Monoclinic Zn2HfSnO6 from first principles

The starting structure is that of CdSnO3 (Pnma), with half of the Sn replaced by Hf and Cd replaced by Zn in one ordered arrangement.

PBEsol: plane-wave DFT (VASP), gave the structure
HSE06@PBE: hybrid DFT (GPAW), at the PBEsol geometry
MACE-MPA-0: machine-learned potential, relaxed for itself

Computing times, on virtual CPUs of a shared server
Method | k-points | One run
PBEsol (VASP) | 5×4×3 | not given
r2SCAN (VASP) | 5×4×3 | not given
HSE06@PBE (GPAW) | 3×2×2 | 5.5 min on 6 CPUs
MACE-MPA-0 | n/a | 1 s on 1 CPU
One run is the wall time to compute the 20-atom cell from scratch, at fixed geometry with those k-points, plus any analysis of its bands, orbitals and charges, which differs between methods.

The crystal is monoclinic (P21/c). Its primitive cell in POSCAR format:
Zn2HfSnO6
1.0
-5.3064 0.0001 0
0 0 5.353
5.2769 7.8196 0
O Zn Sn Hf
12 4 2 2
Direct
0.8747 0.5907 0.7497
0.5993 0.8293 0.4326
0.239 0.8282 0.0712
0.761 0.3282 0.4288
0.4007 0.3293 0.0674
0.1253 0.0907 0.7503
0.8747 0.9093 0.2497
0.5993 0.6707 0.9326
0.239 0.6718 0.5712
0.761 0.1718 0.9288
0.4007 0.1707 0.5674
0.1253 0.4093 0.2503
0.2427 0.0287 0.2514
0.7573 0.5287 0.2486
0.2427 0.4713 0.7514
0.7573 0.9713 0.7486
0.5 0.5 0.5
0.5 0 0
0 0.5 0
0 0 0.5

Property | Method and value
Band gap (eV) | PBEsol gives 2.43, HSE06@PBE gives 4.20
Formation energy (eV/atom) | PBEsol gives −2.139, MACE-MPA-0 gives −2.194
Volume per atom (Å³) | PBEsol gives 11.11, MACE-MPA-0 gives 11.50
Bulk modulus (GPa) | MACE-MPA-0 gives 177
Harmonic-mean electron mass (m_e) | PBEsol gives 0.267
Harmonic-mean hole mass (m_e) | PBEsol gives 1.42

In PBEsol the gap is direct; the valence edge is mainly O p; the conduction edge is mainly O s and Zn s.

At 0 K, MACE-MPA-0 finds no imaginary vibration in a supercell of 80 atoms.